Relaxed structures: TaWCN

One point defect at a time was put into TaWCN: N vacancy; Ta vacancy; W vacancy (next to 6 C). The perfect cell has 32 atoms. Its lattice was held, and the atoms relaxed.

A neutral N vacancy in TaWCN (P-6m2), 32-atom cell, relaxed in r2SCAN:
{"group": "P3m1", "cell": {"a": 5.863, "c": 11.479}, "sites": [["C", "1a", 0, 0, 0.1228], ["C", "1a", 0, 0, 0.8781], ["C", "3d", 0.0011, 0.5005, 0.8779], ["C", "3d", 0.0011, 0.5005, 0.1223], ["N", "1a", 0, 0, 0.6128], ["N", "3d", 0.0011, 0.5005, 0.3834], ["N", "3d", 0.5016, 0.0033, 0.6184], ["Ta", "1c", "2/3", "1/3", 0.2496], ["Ta", "1c", "2/3", "1/3", 0.7533], ["Ta", "3d", 0.1664, 0.3328, 0.7512], ["Ta", "3d", 0.1675, 0.335, 0.2478], ["W", "1c", "2/3", "1/3", 0.5006], ["W", "1c", "2/3", "1/3", 0.9997], ["W", "3d", 0.1664, 0.3328, 0.0001], ["W", "3d", 0.1679, 0.3358, 0.4992]]}

A neutral N vacancy in TaWCN (P-6m2), 32-atom cell, relaxed in PBEsol:
{"group": "P3m1", "cell": {"a": 5.836, "c": 11.423}, "sites": [["C", "1a", 0, 0, 0.1223], ["C", "1a", 0, 0, 0.8779], ["C", "3d", 0.0012, 0.5006, 0.8778], ["C", "3d", 0.0013, 0.5006, 0.1222], ["N", "1a", 0, 0, 0.6136], ["N", "3d", 0.0006, 0.5003, 0.3828], ["N", "3d", 0.5015, 0.003, 0.6191], ["Ta", "1c", "2/3", "1/3", 0.2501], ["Ta", "1c", "2/3", "1/3", 0.7527], ["Ta", "3d", 0.1664, 0.3329, 0.7506], ["Ta", "3d", 0.1669, 0.3338, 0.2484], ["W", "1c", "2/3", "1/3", 0.5007], ["W", "1c", "2/3", "1/3", 0.9998], ["W", "3d", 0.1664, 0.3328, 0.0001], ["W", "3d", 0.1676, 0.3353, 0.4994]]}

A neutral Ta vacancy in TaWCN (P-6m2), 32-atom cell, relaxed in r2SCAN:
{"group": "P3m1", "cell": {"a": 5.863, "c": 11.479}, "sites": [["C", "1c", "2/3", "1/3", 0.1254], ["C", "1c", "2/3", "1/3", 0.8772], ["C", "3d", 0.16, 0.32, 0.1216], ["C", "3d", 0.1675, 0.335, 0.8801], ["N", "1c", "2/3", "1/3", 0.3778], ["N", "1c", "2/3", "1/3", 0.6153], ["N", "3d", 0.1603, 0.3207, 0.3857], ["N", "3d", 0.168, 0.336, 0.6148], ["Ta", "1b", "1/3", "2/3", 0.7538], ["Ta", "3d", 0.3211, 0.1606, 0.245], ["Ta", "3d", 0.334, 0.167, 0.7529], ["W", "1b", "1/3", "2/3", 0.0091], ["W", "1b", "1/3", "2/3", 0.4921], ["W", "3d", 0.3302, 0.1651, 0.4995], ["W", "3d", 0.3318, 0.1659, 0.0008]]}

A neutral Ta vacancy in TaWCN (P-6m2), 32-atom cell, relaxed in PBEsol:
{"group": "P3m1", "cell": {"a": 5.836, "c": 11.423}, "sites": [["C", "1c", "2/3", "1/3", 0.125], ["C", "1c", "2/3", "1/3", 0.877], ["C", "3d", 0.1598, 0.3196, 0.1214], ["C", "3d", 0.1676, 0.3353, 0.8798], ["N", "1c", "2/3", "1/3", 0.3777], ["N", "1c", "2/3", "1/3", 0.6164], ["N", "3d", 0.1604, 0.3209, 0.3852], ["N", "3d", 0.1681, 0.3362, 0.6158], ["Ta", "1b", "1/3", "2/3", 0.7528], ["Ta", "3d", 0.3227, 0.1614, 0.2458], ["Ta", "3d", 0.3339, 0.1669, 0.7521], ["W", "1b", "1/3", "2/3", 0.0087], ["W", "1b", "1/3", "2/3", 0.492], ["W", "3d", 0.3302, 0.1651, 0.4996], ["W", "3d", 0.3322, 0.1661, 0.0008]]}

A neutral W vacancy (next to 6 C) in TaWCN (P-6m2), 32-atom cell, relaxed in r2SCAN:
{"group": "P-6m2", "cell": {"a": 5.863, "c": 11.479}, "sites": [["C", "2g", 0, 0, 0.1178], ["C", "6n", 0.0195, 0.5098, 0.1248], ["N", "2g", 0, 0, 0.3844], ["N", "6n", 0.5002, 0.0004, 0.3829], ["Ta", "2i", "2/3", "1/3", 0.2316], ["Ta", "6n", 0.1671, 0.3342, 0.2473], ["W", "1f", "2/3", "1/3", 0.5], ["W", "3j", 0.1746, 0.3492, 0], ["W", "3k", 0.1674, 0.3349, 0.5]]}

A neutral W vacancy (next to 6 C) in TaWCN (P-6m2), 32-atom cell, relaxed in PBEsol:
{"group": "P-6m2", "cell": {"a": 5.836, "c": 11.423}, "sites": [["C", "2h", "1/3", "2/3", 0.1184], ["C", "6n", 0.3533, 0.1766, 0.1249], ["N", "2h", "1/3", "2/3", 0.3838], ["N", "6n", 0.3325, 0.1663, 0.3819], ["Ta", "2g", 0, 0, 0.2342], ["Ta", "6n", 0.5002, 0.0005, 0.2478], ["W", "1b", 0, 0, 0.5], ["W", "3j", 0.5069, 0.0138, 0], ["W", "3k", 0.5008, 0.0015, 0.5]]}
